InGaSe3 (R3m)

The starting structure is that of In2Se3 (C2/m), with half of the In replaced by Ga in one ordered arrangement.

Structure relaxed by PBE+D3(BJ) in the program GPAW.

Computing times, on virtual CPUs of a shared server
Method | k-points | One run
PBE+D3(BJ) (GPAW) | 12×12×4 | 1.9 min on 8 CPUs
One run is the wall time to compute the 5-atom cell from scratch, at fixed geometry with those k-points, plus any analysis of its bands, orbitals and charges, which differs between methods.

Property | PBE+D3(BJ)
Band gap (eV) | 0.33
Formation energy (eV/atom) | −0.526
Volume per atom (Å³) | 25.39

In PBE+D3(BJ) the gap is indirect; the valence edge is mainly Se p; the conduction edge is mainly Ga s, Se p and Se s.

data_InGaSe3
_symmetry_space_group_name_H-M 'R3m'
_symmetry_Int_Tables_number 160
_cell_length_a 3.934
_cell_length_b 3.934
_cell_length_c 28.414
_cell_angle_alpha 90
_cell_angle_beta 90
_cell_angle_gamma 120
loop_
_atom_site_label
_atom_site_fract_x
_atom_site_fract_y
_atom_site_fract_z
Ga1 0 0 0.1908
Se1 0 0 0.2743
Se2 0 0 0.8199
Se3 0 0 0.0489
In1 0 0 0.6662